Crystal record: BiTeS2O (P4/nmm)

The starting structure is a calculated one from the Alexandria database (agm004990051).

The geometry is from r2SCAN (our DFT code, 500 eV cutoff) under symmetry constraints. Values from PBEsol (our DFT code), the machine-learned potential MACE-MPA-0 and r2SCAN+rVV10 (our DFT code) follow a separate relaxation.

Computing times, on virtual CPUs of a shared AMD EPYC server
Method | k-points | One run
r2SCAN (our DFT code) | 9×9×3 | 41 s on 1 CPU
r2SCAN (VASP) | 9×9×3 | not given
PBEsol (our DFT code) | 9×9×3 | 21 s on 1 CPU
r2SCAN-L (VASP) | 9×9×3 | not given
r2SCAN+rVV10 (our DFT code) | 9×9×3 | 26 s on 1 CPU
HSE06 (our DFT code) | 9×9×3 | 45 s on 8 CPUs
MACE-MPA-0 | n/a | under 1 s on 1 CPU
One run is the wall time to compute the 10-atom cell from scratch, at fixed geometry with those k-points, plus any analysis of its bands, orbitals and charges, which differs between methods.

The formation energy's elemental references include the S8 molecule. The density of states is a broadened average over interpolated bands, and can be 20% or more from the value at the Fermi level itself.

{"space_group": "P4/nmm (No. 129, origin choice 1)", "abc_angstrom": [3.965, 3.965, 13.293], "angles": [90, 90, 90], "sites": [["O", "2a", 0, 0, 0], ["S", "2c", 0.5, 0, 0.3879], ["S", "2c", 0, 0.5, 0.1957], ["Te", "2c", 0, 0.5, 0.3769], ["Bi", "2c", 0.5, 0, 0.0941]]}

At 0 K, PBEsol finds no imaginary vibration at the zone centre, though MACE-MPA-0 finds it unstable, with imaginary vibration in a supercell of 40 atoms (down to 31i cm⁻¹).

Property | r2SCAN | PBEsol | MACE-MPA-0 | r2SCAN+rVV10
Formation energy (eV/atom) | −0.512 | −0.538 | −0.514 | −0.597
Volume per atom (Å³) | 20.90 | 20.32 | 21.86 | 20.59
Bulk modulus (GPa) | n/a | 78 | 52 | n/a
Density of states at E_F (states/eV per atom) | 0.16 | 0.18 | n/a | 0.16
Shear modulus (GPa) | n/a | 28 | 18 | n/a
Debye temperature from elasticity (K) | n/a | 248 | 203 | n/a
Highest phonon at Γ (cm⁻¹) | n/a | 455 | 460 | n/a

It has no band gap in r2SCAN, and the states at the Fermi level are mainly Te p and S p. It has none in HSE06 either.